Cubic KEuHfMoO6 from first principles

This crystal was modelled from NaEuHfWO6 (F-43m) by replacing Na by K, then replacing W by Mo.

How was it computed?
Structure relaxed by PBEsol in our DFT code. Also run on that structure: PBE+U (VASP; U = 6 eV on Eu f) and LAK (VASP). Relaxed separately: the machine-learned potential PET-OMat-S.

Computing times, on virtual CPUs of a shared Intel Xeon (Granite Rapids) server
Method | k-points | One run
PBEsol (our DFT code) | 7×7×7 | 2.2 min on 1 CPU
LAK (VASP) | 7×7×7 | not given
HSE06 (our DFT code) | 4×4×4 | 1.9 min on 4 CPUs
PET-OMat-S | n/a | under 1 s on 1 CPU
One run is the wall time to compute the 10-atom cell from scratch, at fixed geometry with those k-points, plus any analysis of its bands, orbitals and charges, which differs between methods.

A machine-learned potential finds that this structure, once disturbed, distorts and gains at least 22 meV per atom. The density of states is a broadened average over interpolated bands, and can be 20% or more from the value at the Fermi level itself. The orbitals' densities at the program's own Fermi level add up to more than the PBEsol density of states. Two such values in three are over 10% too low, and some by half. PBEsol often misses the gap of magnetic compounds like this one. PBEsol: Without U the 4f levels lie too near the Fermi level. PBE+U: An open 4f shell can settle in one of several states. LAK: Without U the 4f levels lie too near the Fermi level. Bulk KEuHfMoO6 was computed with parallel spins. At its relaxed geometry under PBEsol, the lower of two antiparallel starts ends within 15 meV per magnetic atom, so the true order is left open.

Where are the atoms?
Cubic, F-43m (No. 216), with a = 8.009 Å
O 24f (0, 0, 0.257)
K 4d (1/4, 1/4, 3/4)
Eu 4c (1/4, 1/4, 1/4)
Hf 4a (0, 0, 0)
Mo 4b (0, 0, 1/2)

What is known of its stability?
At 0 K, PET-OMat-S finds it unstable, with imaginary vibration at the zone centre (down to 128i cm⁻¹).

What does the calculation predict?
Property | Method and value
Formation energy (eV/atom) | PBEsol gives −2.721
Spin moment per atom (μB) | PBEsol gives 0.68, PBE+U gives 0.70, LAK gives 0.80
Volume per atom (Å³) | PBEsol gives 12.84, PET-OMat-S gives 13.45
Density of states at E_F (states/eV per atom) | PBEsol gives 0.53, PBE+U gives 0.25, LAK gives 0.48

It has no band gap in PBEsol, and the states at the Fermi level are mainly Eu f and Mo d.